Crystal record: K2Fe3PdO6 (R-3m)

The starting structure is that of KPd2O3 (R-3m), with the Pd on one of its sites replaced by Fe.

Method
VASP relaxed the atoms and the lattice in PBE+U, with PBE PAW potentials (O, K_sv, Fe_pv, Pd), a 520 eV cutoff, Gaussian smearing of 0.05 eV, U = 5.3 eV on Fe d and 5×5×5 k-points along the computed cell's own vectors. r2SCAN was run once at that geometry, with no U, from the same starting spins. The spins are collinear and spin–orbit coupling is left out, so no moment has an orbital part. An atom's moment is the part within a sphere round it, so the atoms' moments needn't add up to the cell's. In a test, such moments on V to Ni lay typically 0.2 to 0.4 μB from measured ordered moments. In a test, a search of spin orders like the one below ended with antiparallel spins for three in four known antiferromagnets, and with parallel ones for seven in eight ferromagnets.

Computing times, on virtual CPUs of a shared server
Method | k-points | Work | Runs | Total CPU time
PBE+U (VASP) | 5×5×5 | 1 cell of 12 atoms, relaxed | 7 | 4.4 h
r2SCAN (VASP) | 5×5×5 | 1 cell of 12 atoms, fixed geometry | 1 | 73 min
A total includes any relaxation, mostly from another method's geometry, and further runs for band edges, spin states, other properties or references, whose cells and meshes can differ.

The PBE+U formation energy is against the pure elements, each relaxed by the same method but with no U on Fe. It includes the fitted corrections of Wang et al. (2021) that the Materials Project uses: −0.687 eV for each O and −2.256 eV for each Fe. In a test on known compounds, such values lay typically 0.05 eV per atom from measured enthalpies, and over 0.18 in one case of ten. It doesn't show whether the crystal is stable against other compounds.

Results
Net spin moment of the 12-atom cell: PBE+U gives 4.00 μB, r2SCAN gives 4.10 μB
Formation energy: PBE+U gives −1.442 eV/atom
Volume: PBE+U gives 17.00 Å³ per atom

In PBE+U the state given has antiparallel spins that don't cancel, and a gap at the computed k-points. Its spins started with sizes of 5 μB on Fe. The crystal was first relaxed from a start with parallel spins, and two other patterns of signs were then tried at that geometry. The lower lay 21 meV per atom of Fe below the first state, so it was relaxed in its turn and is the one given. The first had parallel spins, with a net moment of 12.00 μB for this cell. An order that wasn't tried may lie lower. The relaxation kept the symmetry of the atoms and their starting spins. Any distortions of under 0.02 Å were then averaged out.

Structure
The crystal is trigonal (R-3m). Its 12-atom cell in extended XYZ format, in Å:
12
Lattice="3.063 1.7684 6.2778 -3.063 1.7684 6.2778 0 -3.5369 6.2778" pbc="T T T"
O -1.523 -0.879 13.577
O 0 1.758 13.577
O 1.523 -0.879 13.577
O 1.523 0.879 5.257
O 0 -1.758 5.257
O -1.523 0.879 5.257
K 0 0 15.682
K 0 0 3.152
Fe 1.532 -0.884 6.278
Fe -1.532 -0.884 6.278
Fe 0 1.768 6.278
Pd 0 0 0

Spin moments in μB, in the same order of atoms:
PBE+U: 0.00 0.09 0.00 0.00 0.09 0.00 0.00 0.00 3.73 3.73 −3.72 0.01
r2SCAN: 0.00 0.16 0.00 0.00 0.16 0.00 0.00 0.00 3.64 3.64 −3.60 0.03